Relaxed structures: SrZrNb2O8

One point defect at a time was put into SrZrNb2O8: O vacancy (site 3 of 4); Zr-on-Nb antisite (site 1 of 2); Zr interstitial. The perfect cell has 24 atoms. Its lattice was held, and the atoms relaxed.

A neutral O vacancy (site 3 of 4) in SrZrNb2O8 (C2), 24-atom cell, relaxed in PBE (VASP):
23
Lattice="0.1646 -5.5975 3.8038 0.1646 5.5975 3.8038 -7.1401 0 0.039" pbc="T T T"
O -5.554 0.26 0.259
O -3.397 -0.38 1.773
Nb -5.247 1.139 1.914
Sr -1.685 1.483 1.853
O -0.001 -0.546 2.001
O -3.152 -3.056 2.445
O -6.607 2.272 2.452
O -5.089 0.062 3.6
O -1.854 3.405 3.588
Nb -6.794 -1.24 3.817
Zr -6.947 4.15 3.817
Zr -3.317 -1.358 3.877
Nb -3.426 4.372 3.855
O -1.331 -2.071 4.101
O -2.182 0.521 4.077
O -4.914 3.295 4.088
O -3.827 -3.164 5.207
O -0.181 2.383 5.242
O -6.541 -0.73 5.648
Nb -1.65 1.344 5.698
Sr -5.147 1.416 5.737
O -3.449 -0.49 5.923
O -1.136 0.363 7.24

A neutral Zr-on-Nb antisite (site 1 of 2) in SrZrNb2O8 (C2), 24-atom cell, spin-polarized, relaxed in PBE (VASP):
24
Lattice="0.1646 -5.5975 3.8038 0.1646 5.5975 3.8038 -7.1401 0 0.039" pbc="T T T"
O -5.483 0.293 0.294
O -3.405 -0.431 1.92
Nb -5.217 1.209 1.946
Sr -1.671 1.453 1.885
O -0.023 -0.522 1.986
O -3.099 -3.153 2.305
O -6.609 2.378 2.345
O -5.442 -2.224 3.615
O -5.088 0.297 3.627
O -1.752 3.32 3.562
Zr -3.405 -1.37 3.823
Nb 0.165 -1.19 3.804
Zr 0.165 4.115 3.804
Zr -3.405 4.402 3.823
O -1.369 -2.224 4.032
O -1.723 0.297 4.019
O -5.059 3.32 4.084
O -3.712 -3.153 5.341
O -0.202 2.378 5.302
O -6.788 -0.522 5.66
O -3.406 -0.431 5.726
Nb -1.594 1.209 5.701
Sr -5.14 1.453 5.762
O -1.328 0.293 7.353

A neutral Zr interstitial in SrZrNb2O8 (C2), 24-atom cell, spin-polarized, relaxed in PBE (VASP):
25
Lattice="0.1646 -5.5975 3.8038 0.1646 5.5975 3.8038 -7.1401 0 0.039" pbc="T T T"
O -5.481 0.195 0.24
O -3.825 2.334 1.621
Sr -1.498 1.464 1.68
O -3.441 -0.499 1.937
Nb -5.334 1.103 1.945
O -7.035 -0.442 2.055
O -6.581 2.448 2.371
O -1.814 3.348 3.478
O -5.444 -2.213 3.696
Zr -3.405 -1.458 3.823
Nb 0.165 -1.149 3.804
O -5.049 0.355 3.764
Zr -3.405 1.984 3.823
Zr 0.165 4.04 3.804
Nb -3.405 4.611 3.823
O -1.762 0.355 3.882
O -1.367 -2.213 3.951
O -4.997 3.348 4.169
O -0.23 2.448 5.275
O 0.224 -0.442 5.591
O -3.37 -0.499 5.709
Nb -1.477 1.103 5.701
Sr -5.312 1.464 5.967
O -2.986 2.334 6.026
O -1.329 0.195 7.406
